Sr2ZrAlO6 (Fm-3m)

Sr2ZrAlO6 was modelled from Sr2TiAlO6 (Fm-3m) by replacing Ti by Zr.

Method
The geometry is from r2SCAN (our DFT code, 500 eV cutoff) under symmetry constraints. Values from PBEsol (our DFT code) follow a separate relaxation.

Computing times, on virtual CPUs of a shared AMD EPYC server
Method | k-points | One run
r2SCAN (our DFT code) | 7×7×7 | 23 s on 1 CPU
PBEsol (our DFT code) | 7×7×7 | 34 s on 1 CPU
OFR2 (VASP) | 7×7×7 | not given
SCAN (VASP) | 7×7×7 | not given
HSE06 (our DFT code) | 7×7×7 | 52 s on 4 CPUs
HISS (our DFT code) | 7×7×7 | 48 s on 4 CPUs
One run is the wall time to compute the 10-atom cell from scratch, at fixed geometry with those k-points, plus any analysis of its bands, orbitals and charges, which differs between methods.

The resistivity is only the part that phonons cause in a perfect, ordered crystal, by the Boltzmann equation with harmonic phonons and no thermal expansion. In tests, half of 74 compounds measured 1.1 to 2 times r2SCAN's value, or 1.2 to 2.1 times PBEsol's, in part from their defects. A quarter measured more, carbides often several times as much, and a few about a third less than was computed. Oxides are less sure: in IrO₂, both functionals give only about a quarter of a clean crystal's value.

Structure
The crystal is cubic (Fm-3m). Its primitive cell in extended XYZ format, in Å:
10
Lattice="0 3.9656 3.9656 3.9656 0 3.9656 3.9656 3.9656 0" pbc="T T T"
O 1.894 3.966 3.966
O 6.037 3.966 3.966
O 3.966 1.894 3.966
O 3.966 6.037 3.966
O 3.966 3.966 1.894
O 3.966 3.966 6.037
Al 0 0 0
Zr 3.966 3.966 3.966
Sr 1.983 1.983 1.983
Sr 5.948 5.948 5.948

Properties
Formation energy (eV/atom): r2SCAN gives −3.205, PBEsol gives −3.023
Volume per atom (Å³): r2SCAN gives 12.47, PBEsol gives 12.35
Resistivity from phonons at 300 K (mean over directions), in μΩ cm: r2SCAN gives 33.8, PBEsol gives 34.4
Bulk modulus (GPa): PBEsol gives 162

It has no band gap in r2SCAN, and the states at the Fermi level are mainly O p. It has none in HSE06 or HISS either.

Stability
At 0 K, r2SCAN finds no imaginary vibration in a supercell of 80 atoms, though the machine-learned potential MACE-MPA-0 finds it unstable, with imaginary vibration at the zone centre (down to 46i cm⁻¹).